Hexagonal Hf3In3Al2 from first principles

Hf3In3Al2 was built from Ti3In3Al2 (P-62m) by replacing Ti by Hf.

How was it computed?
Our DFT code relaxed the cell in r2SCAN, with our DFT code's soft PAW datasets, plane waves to 500 eV, Gaussian smearing of 0.1 eV. A copy was also relaxed with the hybrid HSE06 (our DFT code), PBEsol (our DFT code) and r2SCAN+SOC (our DFT code).

Computing times, on virtual CPUs of a shared AMD EPYC server
Method | k-points | One run
r2SCAN (our DFT code) | 6×6×11 | 75 s on 1 CPU
r2SCAN (VASP) | 6×6×11 | not given
PBEsol (our DFT code) | 6×6×11 | 45 s on 1 CPU
r2SCAN+SOC (our DFT code) | 6×6×11 | 2.1 min on 6 CPUs
HSE06 (our DFT code) | 5×5×9 | 65 s on 6 CPUs
One run is the wall time to compute the 8-atom cell from scratch, at fixed geometry with those k-points, plus any analysis of its bands, orbitals and charges, which differs between methods.

A machine-learned potential finds that this structure, once disturbed, distorts and gains at least 14 meV per atom. HSE06 tends to make a metal's bands too wide and its moments too large, so a GGA is often nearer to measurement. The density of states is a broadened average over interpolated bands, and can be 20% or more from the value at the Fermi level itself.

What does the calculation predict?
Property | r2SCAN | HSE06 | PBEsol | r2SCAN+SOC
Formation energy (eV/atom) | −0.273 | −0.264 | −0.235 | −0.275
Volume per atom (Å³) | 20.45 | 20.60 | 20.07 | 20.40
Bulk modulus (GPa) | n/a | 99 | 101 | n/a
Density of states at E_F (states/eV per atom) | 0.50 | 0.48 | 0.55 | 0.42
Shear modulus (GPa) | n/a | 62 | 59 | n/a
Debye temperature from elasticity (K) | n/a | 309 | 301 | n/a
Highest phonon at Γ (cm⁻¹) | n/a | 291 | 297 | n/a

It has no band gap in r2SCAN, and the states at the Fermi level are mainly Hf d. It has none in HSE06 either. The machine-learned potential SevenNet-l3i5 disagrees on the shear modulus, giving 24 GPa.

What is known of its stability?
At 0 K, PBEsol finds no imaginary vibration at the zone centre.

Where are the atoms?
The crystal is hexagonal, P-62m (No. 189), with a = 7.644 Å, c = 3.234 Å. Its sites are Al 2d (1/3, 2/3, 1/2); Hf 3f (0, 0.6004, 0); In 3g (0, 0.2411, 1/2).